Crystal record: BeMnSbCl (Cm)

This crystal was modelled from BeMnPCl (P3m1; itself made from BeO by substitution) by replacing P by Sb.

We optimised the atoms and lattice with plane-wave rev-vdW-DF2 in VASP, keeping the symmetry.

Computing times, on virtual CPUs of a shared server
Method | k-points | One run
rev-vdW-DF2 (VASP) | 11×7×11 | 7.5 min on 16 CPUs
One run is the wall time to compute the 8-atom cell from scratch, at fixed geometry with those k-points, plus any analysis of its bands, orbitals and charges, which differs between methods.

An atom moved by 1.8 Å as the cell relaxed, so its bonds may not be those that it was built with. The cell's proportions changed by 39% as it relaxed. The density of states is a broadened average over interpolated bands, and can be 20% or more from the value at the Fermi level itself. The formation energy's elemental references include antiferromagnetic fcc Mn. Bulk BeMnSbCl was computed with one antiparallel order, which can lower its symmetry. At its relaxed geometry under rev-vdW-DF2, the parallel order ends about 150 meV per magnetic atom higher, and no other order was tried.

The crystal is monoclinic (Cm). Its primitive cell in POSCAR format:
BeMnSbCl
1.0
3.8594 0 0
0 7.3759 0.0086
-1.9297 3.6975 5.8018
Be Sb Cl Mn
2 2 2 2
Direct
0.0091 0.2933 0.0181
0.5055 0.7763 0.0111
0.9166 0.6988 0.8333
0.4577 0.1481 0.9153
0.1821 0.1976 0.3642
0.6801 0.5733 0.3601
0.6882 0.9808 0.3764
0.3157 0.5768 0.6314

Formation energy (eV/atom): rev-vdW-DF2 gives −0.167
Volume per atom (Å³): rev-vdW-DF2 gives 20.63
Density of states at E_F (states/eV per atom): rev-vdW-DF2 gives 0.17

It has no band gap in rev-vdW-DF2, and the states at the Fermi level are mainly Mn d.